Monoclinic Ga2TeS from first principles

The starting structure is that of GaS (R-3m), with 1/2 of the S replaced by Te in one ordered arrangement.

How was it computed?
VASP relaxed the cell in HSE06+D3, with PBE PAW potentials (S, Ga_d, Te_GW), a 450 eV cutoff, Gaussian smearing of 0.02 eV, 25% exact exchange screened at 0.2 1/Å, Pulay mixing, and energies, forces and stresses corrected to twice the k-points along each axis by r2SCAN's change. A copy was also relaxed with r2SCAN+D3(BJ) (our DFT code).

Computing times, on virtual CPUs of a shared AMD EPYC server
Method | k-points | One run
HSE06+D3 (VASP) | 4×3×4 | not given
r2SCAN+D3(BJ) (our DFT code) | 6×4×6 | 47 s on 1 CPU
GLLB-SC (GPAW) | 6×4×6 | not given
MGGAC (VASP) | 6×4×6 | not given
HISS (our DFT code) | 4×3×4 | 50 s on 2 CPUs
One run is the wall time to compute the 8-atom cell from scratch, at fixed geometry with those k-points, plus any analysis of its bands, orbitals and charges, which differs between methods. Semilocal runs correct the energies, forces and stresses of HSE06+D3 (VASP) and HISS (our DFT code) for a coarse k-mesh, and a single run's time leaves them out.

Spin-orbit coupling is left out of the properties listed below, though the crystal holds Te. The formation energy's elemental references include the S8 molecule. HSE06+D3 (VASP): In tests on layered crystals, this functional mostly had a layer's own lattice within 1%, but put the layers 2 to 3% too far apart. The HSE06+D3 k-mesh is coarse, which can put its gap about 0.05 eV off.

Where are the atoms?
The crystal is monoclinic (C2/m). Its primitive cell in fractional coordinates:
a, b, c = 3.85, 6.609, 8.72 Å; α, β, γ = 93.48°, 102.75°, 90°
S 0.3729 0.1443 0.7458
S 0.6271 0.8557 0.2542
Ga 0.4282 0.4769 0.8565
Ga 0.0718 0.0049 0.1437
Ga 0.9282 0.9951 0.8563
Ga 0.5718 0.5231 0.1435
Te 0.1527 0.3608 0.3053
Te 0.8473 0.6392 0.6947

What does the calculation predict?
Band gap (eV): HSE06+D3 gives 1.43, r2SCAN+D3(BJ) gives 0.95
Formation energy (eV/atom): r2SCAN+D3(BJ) gives −0.583
Volume per atom (Å³): HSE06+D3 gives 27.00, r2SCAN+D3(BJ) gives 26.61

In HSE06+D3 the valence edge is mainly Te p and S p. rVV10 in our DFT code disagrees on the band gap, giving 0.22 eV. All-electron LDA (VWN) in the program FLEUR disagrees on the band gap, giving 0.54 eV.

What is known of its stability?
At 0 K, rVV10 in our DFT code finds no imaginary vibration at the zone centre.